Relaxed structures: IrPt2PdSi4

A uniaxial stress strained IrPt2PdSi4 along [010]. Positive strain is tensile. Indices refer to the conventional cell of the ordered crystal (Pm). The atoms and the rest of the lattice relaxed, so that the only stress is the imposed one.

IrPt2PdSi4 (Pm), -0.5% uniaxial strain along [010], relaxed in PBEsol (VASP):
{"group": "Pm", "cell": {"a": 5.494, "b": 3.533, "c": 5.996, "beta": 90.2}, "sites": [["Ir", "1a", 0.5011, 0, 0.3073], ["Pd", "1b", 0.4987, 0.5, 0.6932], ["Pt", "1a", 0.0024, 0, 0.1932], ["Pt", "1b", 0.0006, 0.5, 0.8043], ["Si", "1a", 0.1808, 0, 0.5784], ["Si", "1a", 0.6754, 0, 0.9242], ["Si", "1b", 0.3291, 0.5, 0.0839], ["Si", "1b", 0.8118, 0.5, 0.4156]]}

IrPt2PdSi4 (Pm), -1% uniaxial strain along [010], relaxed in PBEsol (VASP):
{"group": "Pm", "cell": {"a": 5.504, "b": 3.515, "c": 6.008, "beta": 90.21}, "sites": [["Ir", "1a", 0.5011, 0, 0.3075], ["Pd", "1b", 0.4987, 0.5, 0.6934], ["Pt", "1a", 0.0025, 0, 0.193], ["Pt", "1b", 0.0006, 0.5, 0.804], ["Si", "1a", 0.1809, 0, 0.5775], ["Si", "1a", 0.6756, 0, 0.9251], ["Si", "1b", 0.329, 0.5, 0.083], ["Si", "1b", 0.8117, 0.5, 0.4164]]}

IrPt2PdSi4 (Pm), -1.5% uniaxial strain along [010], relaxed in PBEsol (VASP):
{"group": "Pm", "cell": {"a": 5.514, "b": 3.497, "c": 6.02, "beta": 90.21}, "sites": [["Ir", "1a", 0.5011, 0, 0.3078], ["Pd", "1b", 0.4987, 0.5, 0.6937], ["Pt", "1a", 0.0025, 0, 0.1928], ["Pt", "1b", 0.0007, 0.5, 0.8037], ["Si", "1a", 0.1809, 0, 0.5765], ["Si", "1a", 0.6756, 0, 0.926], ["Si", "1b", 0.3289, 0.5, 0.0821], ["Si", "1b", 0.8115, 0.5, 0.4172]]}

IrPt2PdSi4 (Pm), -1.5% uniaxial strain along [010], other dimensions held, relaxed in PBEsol (VASP):
{"group": "Pm", "cell": {"a": 5.486, "b": 3.497, "c": 5.985, "beta": 90.19}, "sites": [["Ir", "1a", 0.502, 0, 0.308], ["Pd", "1b", 0.4977, 0.5, 0.6931], ["Pt", "1a", 0.0033, 0, 0.1925], ["Pt", "1b", 0.9995, 0.5, 0.8045], ["Si", "1a", 0.1804, 0, 0.5773], ["Si", "1a", 0.6749, 0, 0.9251], ["Si", "1b", 0.3296, 0.5, 0.0825], ["Si", "1b", 0.8125, 0.5, 0.4169]]}
